Ca4PBiO (I4mm)

Ca4PBiO was built from Ca4AsBiO (I4mm; itself made from Ca4As2O by substitution) by replacing As by P.

Method
PBE: plane-wave DFT (our DFT code), gave the structure
HSE06@PBE: hybrid DFT (GPAW), at the PBE geometry
MACE-MPA-0: machine-learned potential, relaxed for itself

Computing times, on virtual CPUs of a shared Intel Xeon (Granite Rapids) server
Method | k-points | One run
PBE (our DFT code) | 5×5×5 | 24 s on 1 CPU
r2SCAN (our DFT code) | 5×5×5 | 40 s on 1 CPU
HSE06@PBE (GPAW) | 3×3×3 | not given
MACE-MPA-0 | n/a | under 1 s on 1 CPU
One run is the wall time to compute the 7-atom cell from scratch, at fixed geometry with those k-points, plus any analysis of its bands, orbitals and charges, which differs between methods.

Spin-orbit coupling is left out of the properties listed below, though the crystal holds Bi. The formation energy's elemental references include orthorhombic P.

Structure
data_Ca4PBiO
_symmetry_space_group_name_H-M 'I4mm'
_symmetry_Int_Tables_number 107
_cell_length_a 4.608
_cell_length_b 4.608
_cell_length_c 16.332
_cell_angle_alpha 90
_cell_angle_beta 90
_cell_angle_gamma 90
loop_
_atom_site_label
_atom_site_fract_x
_atom_site_fract_y
_atom_site_fract_z
O1 0 0 0.4774
Ca1 0 0 0.3374
Ca2 0 0 0.6917
Ca3 0 0.5 0.492
P1 0 0 0.8686
Bi1 0 0 0.1409

Properties
Band gap (eV): PBE gives 1.08, HSE06@PBE gives 1.94
Formation energy (eV/atom): PBE gives −1.597, MACE-MPA-0 gives −1.627
Volume per atom (Å³): PBE gives 24.77, MACE-MPA-0 gives 25.05
Bulk modulus (GPa): PBE gives 48, MACE-MPA-0 gives 46
Harmonic-mean electron mass (m_e): PBE gives 0.261
Harmonic-mean hole mass (m_e): PBE gives 0.29

In PBE the gap is indirect.

Stability
At 0 K, PBE finds no imaginary vibration at the zone centre.